Relaxed structures: LaAgTa2O7

A uniaxial stress strained LaAgTa2O7 along [110]. Positive strain is tensile. Indices refer to the conventional cell of the ordered crystal (I-4m2). The atoms and the rest of the lattice relaxed, so that the only stress is the imposed one.

LaAgTa2O7 (I-4m2), relaxed in PBE (Quantum ESPRESSO):
{"group": "I-4m2", "cell": {"a": 3.919, "c": 21.715}, "sites": [["Ag", "2c", 0, 0.5, 0.25], ["La", "2a", 0, 0, 0], ["O", "2b", 0, 0, 0.5], ["O", "4e", 0, 0, 0.3123], ["O", "4f", 0, 0.5, 0.0856], ["O", "4f", 0, 0.5, 0.5844], ["Ta", "4e", 0, 0, 0.3957]]}

LaAgTa2O7 (I-4m2), -2% uniaxial strain along [110], relaxed in PBE (Quantum ESPRESSO):
{"group": "F222", "cell": {"a": 5.432, "b": 5.575, "c": 21.91}, "sites": [["Ag", "4c", 0.25, 0.25, 0.25], ["La", "4a", 0, 0, 0], ["O", "4b", 0, 0, 0.5], ["O", "8g", 0, 0, 0.3125], ["O", "8h", 0.25, 0.25, 0.0856], ["O", "8h", 0.25, 0.25, 0.5844], ["Ta", "8g", 0, 0, 0.3951]]}

LaAgTa2O7 (I-4m2), -1% uniaxial strain along [110], relaxed in PBE (Quantum ESPRESSO):
{"group": "F222", "cell": {"a": 5.487, "b": 5.559, "c": 21.81}, "sites": [["Ag", "4c", 0.25, 0.25, 0.25], ["La", "4a", 0, 0, 0], ["O", "4b", 0, 0, 0.5], ["O", "8g", 0, 0, 0.3124], ["O", "8h", 0.25, 0.25, 0.0856], ["O", "8h", 0.25, 0.25, 0.5844], ["Ta", "8g", 0, 0, 0.3954]]}

LaAgTa2O7 (I-4m2), +1% uniaxial strain along [110], relaxed in PBE (Quantum ESPRESSO):
{"group": "F222", "cell": {"a": 5.526, "b": 5.598, "c": 21.625}, "sites": [["Ag", "4d", 0.25, 0.25, 0.75], ["La", "4a", 0, 0, 0], ["O", "4b", 0, 0, 0.5], ["O", "8g", 0, 0, 0.3121], ["O", "8h", 0.25, 0.25, 0.0844], ["O", "8h", 0.25, 0.25, 0.5856], ["Ta", "8g", 0, 0, 0.3959]]}

LaAgTa2O7 (I-4m2), +2% uniaxial strain along [110], relaxed in PBE (Quantum ESPRESSO):
{"group": "F222", "cell": {"a": 5.51, "b": 5.653, "c": 21.537}, "sites": [["Ag", "4d", 0.25, 0.25, 0.75], ["La", "4a", 0, 0, 0], ["O", "4b", 0, 0, 0.5], ["O", "8g", 0, 0, 0.312], ["O", "8h", 0.25, 0.25, 0.0845], ["O", "8h", 0.25, 0.25, 0.5857], ["Ta", "8g", 0, 0, 0.3961]]}

LaAgTa2O7 (I-4m2), +2% uniaxial strain along [110], other dimensions held, relaxed in PBE (Quantum ESPRESSO):
{"group": "F222", "cell": {"a": 5.543, "b": 5.653, "c": 21.715}, "sites": [["Ag", "4d", 0.25, 0.25, 0.75], ["La", "4a", 0, 0, 0], ["O", "4b", 0, 0, 0.5], ["O", "8g", 0, 0, 0.3134], ["O", "8h", 0.25, 0.25, 0.0839], ["O", "8h", 0.25, 0.25, 0.5852], ["Ta", "8g", 0, 0, 0.3969]]}
